Relaxed structures: PdCu5Zn6

One point defect at a time was put into PdCu5Zn6: Cu vacancy (site 2 of 3); Zn vacancy (next to 6 Cu, 2 Pd and 4 Zn); C interstitial. The perfect cell has 36 atoms. Its lattice was held, and the atoms relaxed.

A neutral Cu vacancy (site 2 of 3) in PdCu5Zn6 (Cmmm), 36-atom cell, relaxed in r2SCAN:
35
Lattice="-3.8908 0 6.8692 5.7568 -5.7761 0.0442 5.7568 5.7761 0.0442" pbc="T T T"
Cu 3.87 -3.82 0.039
Cu 5.738 -1.982 0.048
Pd 0.015 0.008 0.004
Cu 7.676 -3.806 0.059
Pd 7.676 0.017 0.059
Zn 3.791 -1.935 1.725
Zn 7.653 1.976 1.75
Zn 5.763 -3.842 1.815
Zn 7.667 -1.933 1.811
Zn 1.906 -0.015 1.776
Zn 5.741 0 1.809
Zn 9.582 -0.012 1.848
Zn 3.816 1.938 1.793
Zn 5.771 3.834 1.755
Cu 3.796 -3.82 3.441
Cu 1.894 -1.945 3.429
Cu -0.026 -0.021 3.449
Cu 5.73 -1.931 3.493
Cu 3.815 -0.007 3.469
Cu 7.645 -0.007 3.518
Cu 1.908 1.956 3.502
Cu 5.73 1.951 3.493
Cu 3.81 3.831 3.513
Zn 1.887 -3.838 5.149
Zn -1.958 -0.015 5.122
Zn 1.878 -0.012 5.139
Zn -0.059 1.934 5.128
Zn -0.067 -1.942 5.188
Zn 3.794 -1.933 5.176
Zn 5.72 0 5.178
Zn 3.807 1.976 5.237
Zn 1.913 3.841 5.217
Pd -0.067 0.008 6.895
Cu 1.834 1.956 6.904
Cu -0.035 3.794 6.895

A neutral Cu vacancy (site 2 of 3) in PdCu5Zn6 (Cmmm), 36-atom cell, relaxed in PBEsol:
35
Lattice="-3.8557 0 6.9108 5.7037 -5.7216 0.0438 5.7037 5.7216 0.0438" pbc="T T T"
Cu 3.832 -3.784 0.038
Cu 5.687 -1.961 0.049
Pd 0.015 0.007 0.002
Cu 7.605 -3.767 0.058
Pd 7.605 0.013 0.058
Zn 3.754 -1.917 1.735
Zn 5.707 -3.806 1.821
Zn 7.596 -1.914 1.822
Zn 1.887 -0.018 1.78
Zn 5.687 0.001 1.817
Zn 3.782 1.92 1.801
Zn 7.584 1.956 1.757
Zn 5.718 3.799 1.762
Zn 9.495 -0.011 1.854
Cu 3.762 -3.784 3.465
Cu 1.874 -1.928 3.452
Cu 5.677 -1.915 3.514
Cu -0.027 -0.019 3.47
Cu 3.778 -0.006 3.49
Cu 7.576 -0.006 3.538
Cu 1.888 1.937 3.519
Cu 5.677 1.934 3.514
Cu 3.776 3.793 3.531
Zn 1.869 -3.802 5.182
Zn -0.067 -1.923 5.222
Zn 3.758 -1.914 5.206
Zn -1.94 -0.018 5.16
Zn 1.86 -0.011 5.173
Zn 5.667 0.001 5.21
Zn -0.057 1.915 5.162
Zn 1.896 3.804 5.249
Zn 3.77 1.956 5.271
Pd -0.068 0.007 6.938
Cu 1.818 1.937 6.946
Cu -0.036 3.76 6.935

A neutral Cu vacancy (site 2 of 3) in PdCu5Zn6 (Cmmm), 36-atom cell, relaxed in r2SCAN+D3(BJ):
35
Lattice="-3.8678 0 6.8013 5.7231 -5.7357 0.0439 5.7231 5.7357 0.0439" pbc="T T T"
Cu 3.847 -3.794 0.042
Cu 5.706 -1.967 0.05
Pd 0.017 0.006 0.004
Cu 7.631 -3.78 0.059
Pd 7.631 0.014 0.059
Zn 3.764 -1.922 1.711
Zn 7.608 1.969 1.727
Zn 5.741 3.805 1.734
Zn 5.73 -3.815 1.801
Zn 7.623 -1.922 1.796
Zn 1.895 -0.018 1.762
Zn 5.706 0.002 1.794
Zn 9.527 -0.013 1.83
Zn 3.795 1.926 1.775
Cu 3.772 -3.796 3.407
Cu 1.879 -1.931 3.401
Cu -0.026 -0.024 3.415
Cu 3.792 -0.004 3.438
Cu 5.697 -1.916 3.459
Cu 7.602 -0.004 3.48
Cu 1.899 1.939 3.468
Cu 5.697 1.937 3.459
Cu 3.791 3.804 3.473
Zn 1.876 -3.81 5.099
Zn -0.07 -1.93 5.14
Zn 3.771 -1.922 5.123
Zn -1.947 -0.018 5.069
Zn 1.866 -0.013 5.088
Zn 5.687 0.002 5.125
Zn -0.059 1.921 5.074
Zn 3.786 1.969 5.191
Zn 1.906 3.814 5.164
Pd -0.07 0.006 6.827
Cu 1.824 1.942 6.833
Cu -0.036 3.769 6.825

A neutral Zn vacancy (next to 6 Cu, 2 Pd and 4 Zn) in PdCu5Zn6 (Cmmm), 36-atom cell, relaxed in r2SCAN:
35
Lattice="-3.8908 0 6.8692 5.7568 -5.7761 0.0442 5.7568 5.7761 0.0442" pbc="T T T"
Pd 3.906 0 0.03
Cu 5.762 -1.97 0.06
Cu 5.762 1.97 0.06
Zn 1.91 0 1.742
Zn 5.742 -3.864 1.785
Zn 3.827 -1.938 1.788
Zn 7.661 -1.925 1.825
Zn 5.755 0 1.849
Zn 9.561 0 1.823
Zn 3.827 1.938 1.788
Zn 7.661 1.925 1.825
Zn 5.742 3.864 1.785
Cu 3.827 -3.843 3.489
Cu 5.725 -1.972 3.504
Cu 1.886 -1.885 3.463
Cu 0.019 0 3.472
Cu 3.746 0 3.493
Cu 7.667 0 3.55
Cu 1.886 1.885 3.463
Cu 5.725 1.972 3.504
Cu 3.827 3.843 3.489
Zn -1.915 0 5.138
Zn 5.678 0 5.147
Zn 1.88 -3.812 5.154
Zn 0.009 -1.893 5.158
Zn 3.751 -1.903 5.166
Zn 0.009 1.893 5.158
Zn 3.751 1.903 5.166
Zn 1.88 3.812 5.154
Cu -0.073 -3.801 6.881
Cu 3.798 -3.788 6.917
Pd 3.73 0 6.894
Pd 7.606 0 6.918
Cu -0.073 3.801 6.881
Cu 3.798 3.788 6.917

A neutral Zn vacancy (next to 6 Cu, 2 Pd and 4 Zn) in PdCu5Zn6 (Cmmm), 36-atom cell, relaxed in PBEsol:
35
Lattice="-3.8557 0 6.9108 5.7037 -5.7216 0.0438 5.7037 5.7216 0.0438" pbc="T T T"
Cu 5.708 -1.954 0.056
Cu 5.708 1.954 0.056
Zn 5.688 -3.827 1.795
Zn 3.792 -1.918 1.795
Zn 7.59 -1.909 1.829
Zn 1.894 0 1.757
Zn 9.474 0 1.832
Zn 3.792 1.918 1.795
Zn 7.59 1.909 1.829
Zn 5.688 3.827 1.795
Zn 5.698 0 1.852
Cu 3.789 -3.804 3.509
Cu 5.672 -1.952 3.524
Cu 1.87 -1.875 3.483
Cu 0.018 0 3.493
Cu 3.715 0 3.516
Cu 1.87 1.875 3.483
Cu 5.672 1.952 3.524
Cu 3.789 3.804 3.509
Cu 7.593 0 3.564
Zn 1.862 -3.781 5.188
Zn 0.013 -1.872 5.189
Zn 3.711 -1.882 5.201
Zn -1.9 0 5.168
Zn 5.626 0 5.187
Zn 0.013 1.872 5.189
Zn 3.711 1.882 5.201
Zn 1.862 3.781 5.188
Cu -0.073 -3.767 6.923
Pd 0.012 0 6.939
Pd 3.693 0 6.939
Cu -0.073 3.767 6.923
Cu 3.763 -3.757 6.959
Pd 7.538 0 6.964
Cu 3.763 3.757 6.959

A neutral Zn vacancy (next to 6 Cu, 2 Pd and 4 Zn) in PdCu5Zn6 (Cmmm), 36-atom cell, relaxed in r2SCAN+D3(BJ):
35
Lattice="-3.8678 0 6.8013 5.7231 -5.7357 0.0439 5.7231 5.7357 0.0439" pbc="T T T"
Cu 5.729 -1.957 0.056
Cu 5.729 1.957 0.056
Zn 1.905 0 1.72
Zn 5.71 -3.836 1.769
Zn 3.805 -1.923 1.772
Zn 7.615 -1.914 1.809
Zn 5.719 0 1.84
Zn 9.502 0 1.805
Zn 3.805 1.923 1.772
Zn 7.615 1.914 1.809
Zn 5.71 3.836 1.769
Cu 1.875 -1.862 3.436
Cu 0.027 0 3.443
Cu 1.875 1.862 3.436
Cu 3.805 -3.819 3.453
Cu 5.691 -1.957 3.469
Cu 3.716 0 3.471
Cu 7.622 0 3.516
Cu 5.691 1.957 3.469
Cu 3.805 3.819 3.453
Zn 1.869 -3.785 5.101
Zn 0.007 -1.886 5.105
Zn 3.732 -1.897 5.115
Zn -1.903 0 5.085
Zn 5.644 0 5.096
Zn 0.007 1.886 5.105
Zn 3.732 1.897 5.115
Zn 1.869 3.785 5.101
Cu -0.074 -3.777 6.816
Cu 3.777 -3.765 6.849
Pd 0.03 0 6.819
Pd 3.693 0 6.817
Pd 7.562 0 6.849
Cu -0.074 3.777 6.816
Cu 3.777 3.765 6.849

A neutral C interstitial in PdCu5Zn6 (Cmmm), 36-atom cell, relaxed in r2SCAN:
{"group": "C2/m", "cell": {"a": 11.514, "b": 11.552, "c": 7.895, "beta": 119.09}, "sites": [["C", "2d", 0, 0.5, 0.5], ["Cu", "2c", 0, 0, 0.5], ["Cu", "4g", 0, 0.1695, 0], ["Cu", "4h", 0, 0.3303, 0.5], ["Cu", "4i", 0.1683, 0.5, 0.4909], ["Cu", "8j", 0.1698, 0.1699, 0.5046], ["Cu", "8j", 0.1702, 0.3268, 0.0046], ["Pd", "2b", 0, 0.5, 0], ["Pd", "4i", 0.1547, 0, 0.9861], ["Zn", "4i", 0.0918, 0, 0.2657], ["Zn", "4i", 0.1004, 0.5, 0.7837], ["Zn", "4i", 0.2468, 0, 0.7443], ["Zn", "8j", 0.0787, 0.1693, 0.7407], ["Zn", "8j", 0.0829, 0.3305, 0.2487], ["Zn", "8j", 0.2483, 0.166, 0.251]]}

A neutral C interstitial in PdCu5Zn6 (Cmmm), 36-atom cell, relaxed in PBEsol:
{"group": "C2/m", "cell": {"a": 11.408, "b": 11.443, "c": 7.914, "beta": 118.72}, "sites": [["C", "2d", 0, 0.5, 0.5], ["Cu", "2c", 0, 0, 0.5], ["Cu", "4g", 0, 0.1701, 0], ["Cu", "4h", 0, 0.3295, 0.5], ["Cu", "4i", 0.1696, 0.5, 0.4927], ["Cu", "8j", 0.1691, 0.1696, 0.5037], ["Cu", "8j", 0.1698, 0.3273, 0.0041], ["Pd", "2b", 0, 0.5, 0], ["Pd", "4i", 0.1558, 0, 0.9877], ["Zn", "4i", 0.0905, 0, 0.2636], ["Zn", "4i", 0.099, 0.5, 0.7811], ["Zn", "4i", 0.247, 0, 0.7447], ["Zn", "8j", 0.0794, 0.1691, 0.7422], ["Zn", "8j", 0.0832, 0.331, 0.2493], ["Zn", "8j", 0.2484, 0.1663, 0.2509]]}

A neutral C interstitial in PdCu5Zn6 (Cmmm), 36-atom cell, relaxed in r2SCAN+D3(BJ):
{"group": "C2/m", "cell": {"a": 11.447, "b": 11.471, "c": 7.824, "beta": 119.19}, "sites": [["C", "2d", 0, 0.5, 0.5], ["Cu", "2c", 0, 0, 0.5], ["Cu", "4g", 0, 0.1697, 0], ["Cu", "4h", 0, 0.33, 0.5], ["Cu", "4i", 0.1683, 0.5, 0.4903], ["Cu", "8j", 0.1699, 0.1698, 0.5049], ["Cu", "8j", 0.1704, 0.3267, 0.0053], ["Pd", "2b", 0, 0.5, 0], ["Pd", "4i", 0.1542, 0, 0.986], ["Zn", "4i", 0.0921, 0, 0.2664], ["Zn", "4i", 0.1008, 0.5, 0.7844], ["Zn", "4i", 0.2467, 0, 0.7445], ["Zn", "8j", 0.0786, 0.1694, 0.7407], ["Zn", "8j", 0.0828, 0.3305, 0.2491], ["Zn", "8j", 0.2486, 0.1658, 0.2516]]}
